Relaxed structures from a DFT study of interstitial Ta in BAs (F-43m)

They can include metastable forms, forms that only their symmetry keeps from distorting, and reference structures, such as a clean host or a free molecule. Many lattices were held, and may come from another functional.

A supercell with the defect (32 As, 32 B and 1 Ta atoms, charge +1), relaxed in r2SCAN:
65
Lattice="0 9.573 0 -9.573 0 0 0 0 9.573" pbc="T T T"
B -2.432 2.407 0.013
B -4.749 4.824 0.006
B -0.006 4.812 0.03
B -7.166 7.141 0.013
B -4.76 9.566 0.03
B -7.021 2.551 0.158
As -3.586 1.202 1.223
As -1.194 3.582 1.188
As -8.371 5.986 1.223
As -3.568 6.005 1.204
As -5.99 8.378 1.188
As -1.199 8.374 1.207
As -8.25 1.322 1.346
As -5.883 3.69 1.296
B -2.399 0.008 2.387
B -4.749 2.399 2.43
B -0.006 2.424 2.418
B -7.173 4.824 2.43
B -2.385 4.782 2.389
B -9.565 7.174 2.387
B -4.79 7.188 2.389
B -7.149 9.566 2.418
As -5.956 1.202 3.593
As -1.219 1.193 3.569
As -8.371 3.617 3.593
As -3.568 3.597 3.611
As -5.975 6.005 3.611
As -1.192 5.976 3.582
As -8.379 8.354 3.569
As -3.597 8.381 3.582
B -7.166 2.407 4.747
B -0.063 9.51 4.702
B -4.792 0.008 4.78
B -2.387 2.389 4.791
B -9.565 4.781 4.78
B -4.79 4.782 4.794
B -7.183 7.185 4.792
B -2.414 7.158 4.765
As -8.423 1.149 5.753
As -1.229 8.343 5.95
As -3.61 1.193 5.96
As -5.99 3.582 5.985
As -1.198 3.601 5.98
As -8.379 5.963 5.96
As -3.597 5.976 5.987
As -5.971 8.374 5.98
B -0.126 2.258 7.053
B -0.063 7.096 7.116
B -7.314 9.447 7.053
B -2.477 9.51 7.116
B -4.76 2.424 7.173
B -7.149 4.812 7.173
B -2.399 4.781 7.187
B -4.792 7.173 7.187
As -1.426 1.149 8.328
As -8.423 8.147 8.328
Ta -8.36 1.212 8.392
As -3.586 3.617 8.381
As -5.956 5.986 8.381
As -1.219 5.963 8.372
As -3.61 8.353 8.372
As -5.832 1.322 8.501
As -8.25 3.74 8.501
B -0.125 9.447 9.437
B -2.387 7.185 9.568

A supercell with the defect (108 As, 108 B and 1 Ta atoms, charge +1), relaxed in r2SCAN:
217
Lattice="0 14.3596 0 -14.3596 0 0 0 0 14.3596" pbc="T T T"
B -9.535 0.002 0.046
B -7.17 2.401 0.007
B -2.436 2.403 0.01
B -14.357 4.824 0.046
B -9.522 4.837 0.013
B -4.79 4.796 0.001
B -11.959 7.189 0.007
B -7.161 7.198 0.001
B -2.393 7.179 0.002
B -9.564 9.569 0.001
B -11.957 11.924 0.01
B -7.181 11.966 0.002
B -11.797 2.563 0.171
As -8.343 1.207 1.233
As -3.607 1.195 1.206
As -5.977 3.597 1.204
As -1.192 3.583 1.192
As -13.152 6.016 1.233
As -8.342 6.017 1.213
As -3.587 5.983 1.198
As -10.763 8.382 1.204
As -5.975 8.385 1.201
As -1.198 8.375 1.2
As -13.165 10.752 1.206
As -8.376 10.772 1.198
As -3.595 10.764 1.194
As -10.776 13.167 1.192
As -5.984 13.161 1.2
As -1.208 13.152 1.197
As -10.656 3.704 1.309
As -13.017 1.342 1.362
B -11.92 0.004 2.432
B -7.163 0 2.411
B -2.392 0.011 2.389
B -14.356 2.439 2.432
B -9.522 2.408 2.444
B -4.79 2.396 2.402
B -11.952 4.838 2.444
B -7.163 4.798 2.404
B -2.39 4.783 2.39
B -9.562 7.196 2.404
B -4.78 7.184 2.394
B 0 7.196 2.411
B -11.964 9.569 2.402
B -7.176 9.58 2.394
B -2.393 9.575 2.39
B -14.349 11.968 2.389
B -9.576 11.969 2.39
B -4.785 11.967 2.39
As -10.733 1.207 3.623
As -5.978 1.199 3.601
As -1.192 1.201 3.593
As -13.152 3.626 3.623
As -8.341 3.607 3.625
As -3.587 3.591 3.591
As -10.753 6.018 3.625
As -5.971 5.991 3.598
As -1.196 5.984 3.591
As -13.161 8.381 3.601
As -8.369 8.388 3.598
As -3.587 8.378 3.59
As -10.769 10.772 3.591
As -5.982 10.772 3.59
As -1.196 10.77 3.585
As -13.159 13.167 3.593
As -8.376 13.164 3.591
As -3.59 13.164 3.585
B -9.555 0.001 4.802
B -4.789 -0.001 4.782
B 0.001 0.001 4.784
B -11.958 2.401 4.796
B -7.16 2.396 4.805
B -2.393 2.395 4.785
B -9.562 4.798 4.802
B -4.78 4.788 4.79
B 0.001 4.805 4.802
B -11.964 7.199 4.805
B -7.175 7.184 4.79
B -2.394 7.178 4.783
B -9.571 9.58 4.79
B -4.788 9.572 4.782
B -0.001 9.571 4.782
B -11.964 11.967 4.785
B -7.182 11.966 4.783
B -2.396 11.964 4.776
As -13.163 1.197 5.98
As -8.366 1.199 5.988
As -3.601 1.195 5.97
As -10.762 3.597 5.989
As -5.973 3.594 5.993
As -1.198 3.593 5.983
As -13.161 5.994 5.988
As -8.368 5.991 5.995
As -3.587 5.983 5.985
As -10.765 8.386 5.993
As -5.982 8.378 5.985
As -1.198 8.371 5.977
As -13.165 10.759 5.97
As -8.377 10.773 5.985
As -3.594 10.765 5.975
As -10.767 13.162 5.983
As -5.989 13.162 5.977
As -1.203 13.156 5.969
B -0.01 11.94 7.149
B -2.42 14.349 7.149
B -7.183 -0.001 7.176
B -9.564 2.396 7.175
B -4.786 2.391 7.179
B -0.005 2.389 7.172
B -11.964 4.796 7.175
B -7.175 4.788 7.186
B -2.392 4.783 7.181
B -9.571 7.184 7.186
B -4.787 7.176 7.178
B -0.001 7.176 7.176
B -11.969 9.573 7.179
B -7.183 9.572 7.178
B -2.402 9.561 7.166
B -9.576 11.967 7.181
B -4.799 11.958 7.166
B -11.971 14.354 7.172
As -1.237 1.183 8.333
As -13.177 13.122 8.333
As -10.761 1.195 8.36
As -5.996 1.195 8.365
As -13.164 3.599 8.36
As -8.376 3.591 8.379
As -3.594 3.588 8.373
As -10.768 5.983 8.379
As -5.981 5.983 8.379
As -1.195 5.979 8.375
As -13.164 8.363 8.365
As -8.377 8.378 8.379
As -3.594 8.368 8.372
As -1.207 10.749 8.355
As -10.772 10.766 8.373
As -5.991 10.766 8.372
As -8.381 13.164 8.375
As -3.611 13.153 8.355
B -11.956 2.404 9.531
B -0.01 9.543 9.545
B -2.425 11.934 9.54
B -4.817 14.35 9.545
B -0.079 14.281 9.469
B -9.575 0.011 9.572
B -7.181 2.396 9.572
B -2.406 2.382 9.559
B -14.348 4.785 9.572
B -9.576 4.783 9.575
B -4.785 4.783 9.573
B -11.964 7.179 9.572
B -7.182 7.178 9.572
B -2.396 7.17 9.569
B -9.576 9.575 9.573
B -4.799 9.561 9.563
B -11.978 11.953 9.559
B -7.19 11.964 9.569
As -13.228 1.132 10.532
As -3.634 1.183 10.728
As -13.176 10.725 10.728
As -1.242 13.117 10.725
As -8.374 1.201 10.774
As -10.776 3.584 10.775
As -5.984 3.593 10.768
As -1.206 3.595 10.76
As -13.158 5.986 10.774
As -8.375 5.984 10.771
As -3.59 5.978 10.771
As -10.767 8.376 10.768
As -5.989 8.371 10.769
As -1.203 8.363 10.763
As -3.611 10.749 10.759
As -8.381 10.77 10.771
As -10.765 13.154 10.76
As -5.997 13.156 10.763
B -0.141 2.237 11.827
B -12.123 14.219 11.827
B -0.078 11.861 11.887
B -2.498 14.281 11.887
B -7.182 0.001 11.967
B -9.536 2.438 11.969
B -4.794 2.389 11.96
B -11.922 4.823 11.969
B -7.163 4.804 11.965
B -2.392 4.784 11.977
B -9.555 7.196 11.965
B -4.788 7.176 11.965
B 0.001 7.177 11.967
B -2.419 9.543 11.955
B -11.971 9.566 11.96
B -7.183 9.571 11.965
B -4.816 11.94 11.955
B -9.576 11.968 11.977
As -1.437 1.135 13.099
As -1.237 10.726 13.15
As -13.225 12.922 13.099
As -3.634 13.122 13.15
Ta -13.146 1.214 13.186
As -5.986 1.197 13.163
As -8.344 3.625 13.173
As -3.607 3.599 13.162
As -10.734 6.016 13.173
As -5.978 5.993 13.165
As -1.192 5.986 13.168
As -13.163 8.373 13.163
As -8.366 8.381 13.165
As -3.601 8.364 13.162
As -10.761 10.753 13.162
As -5.996 10.759 13.162
As -8.373 13.167 13.168
As -10.609 1.337 13.307
As -13.023 3.75 13.307
B -0.142 14.218 14.193
B -2.408 11.951 14.347
B -4.788 9.572 14.355
B -0.006 9.566 14.354
B -4.794 14.354 14.354

A supercell with the defect (32 As, 32 B and 1 Ta atoms, charge +1), relaxed in HSE06 with r2SCAN's correction to the forces for the k-mesh:
65
Lattice="0 9.5368 0 -9.5368 0 0 0 0 9.5368" pbc="T T T"
B -2.424 2.399 0.012
B -4.733 4.803 0.003
B -0.009 4.794 0.027
B -7.138 7.112 0.012
B -4.742 9.528 0.027
B -6.999 2.537 0.149
As -3.577 1.195 1.217
As -1.193 3.566 1.183
As -8.342 5.96 1.217
As -3.558 5.979 1.198
As -5.97 8.344 1.183
As -1.199 8.338 1.207
As -8.226 1.311 1.337
As -5.865 3.671 1.289
B -2.391 0.008 2.377
B -4.733 2.389 2.417
B -0.008 2.414 2.407
B -7.147 4.804 2.417
B -2.377 4.764 2.377
B -9.529 7.145 2.377
B -4.773 7.16 2.377
B -7.123 9.528 2.407
As -5.937 1.195 3.577
As -1.217 1.187 3.556
As -8.342 3.6 3.577
As -3.558 3.581 3.596
As -5.955 5.979 3.596
As -1.19 5.951 3.568
As -8.349 8.32 3.556
As -3.585 8.346 3.568
B -7.138 2.399 4.725
B -2.405 7.132 4.745
B -0.062 9.474 4.685
B -4.773 0.007 4.758
B -2.378 2.38 4.772
B -9.529 4.764 4.758
B -4.773 4.764 4.773
B -7.157 7.159 4.772
As -8.391 1.146 5.732
As -3.597 1.187 5.936
As -8.35 5.94 5.936
As -1.225 8.311 5.929
As -5.971 3.566 5.961
As -1.198 3.59 5.955
As -3.586 5.951 5.963
As -5.947 8.338 5.955
B -0.12 2.261 7.028
B -7.275 9.417 7.029
B -4.743 2.413 7.141
B -7.124 4.793 7.141
B -0.062 7.072 7.087
B -2.465 9.474 7.087
B -2.392 4.764 7.157
B -4.773 7.145 7.157
As -1.422 1.147 8.298
As -3.577 3.599 8.348
As -1.217 5.94 8.341
As -5.937 5.959 8.348
As -8.39 8.115 8.299
As -3.597 8.32 8.34
Ta -8.334 1.203 8.357
As -5.817 1.309 8.463
As -8.227 3.72 8.464
B -0.122 9.414 9.409
B -2.378 7.159 9.53

A supercell with the defect (32 As, 32 B and 1 Ta atoms, charge +1), relaxed in PBEsol with r2SCAN's correction to the forces for the k-mesh:
65
Lattice="0 9.5552 0 -9.5552 0 0 0 0 9.5552" pbc="T T T"
B -2.43 2.406 0.013
B -4.743 4.812 0
B -0.012 4.803 0.026
B -7.149 7.125 0.013
B -4.752 9.543 0.026
B -7.023 2.532 0.147
As -3.584 1.197 1.218
As -1.197 3.574 1.187
As -8.359 5.972 1.218
As -3.565 5.99 1.201
As -5.982 8.358 1.187
As -1.2 8.355 1.21
As -8.251 1.305 1.346
As -5.878 3.677 1.288
B -2.397 0.007 2.382
B -4.744 2.392 2.419
B -0.012 2.417 2.412
B -7.163 4.812 2.419
B -2.382 4.774 2.382
B -9.548 7.159 2.382
B -4.781 7.173 2.382
B -7.138 9.543 2.412
As -5.949 1.196 3.583
As -1.221 1.19 3.566
As -8.359 3.607 3.583
As -3.565 3.589 3.602
As -5.966 5.99 3.602
As -1.193 5.964 3.575
As -8.366 8.334 3.566
As -3.591 8.362 3.575
B -7.151 2.405 4.733
B -0.062 9.494 4.696
B -4.78 0.008 4.765
B -2.382 2.386 4.782
B -9.548 4.775 4.765
B -4.783 4.772 4.781
B -2.408 7.147 4.756
B -7.169 7.174 4.782
As -8.404 1.151 5.744
As -3.602 1.19 5.947
As -8.366 5.954 5.947
As -1.226 8.329 5.943
As -5.982 3.573 5.971
As -1.199 3.601 5.967
As -3.593 5.963 5.974
As -5.954 8.356 5.967
B -0.122 2.27 7.042
B -7.284 9.434 7.043
B -0.061 7.088 7.103
B -2.468 9.494 7.103
B -4.753 2.417 7.153
B -7.139 4.803 7.153
B -2.397 4.775 7.17
B -4.781 7.158 7.17
As -1.425 1.156 8.316
As -8.399 8.131 8.316
Ta -8.352 1.204 8.37
As -3.584 3.606 8.364
As -5.949 5.971 8.364
As -1.22 5.953 8.357
As -3.602 8.335 8.357
As -5.826 1.303 8.473
As -8.251 3.73 8.473
B -0.116 9.439 9.436
B -2.382 7.173 9.55
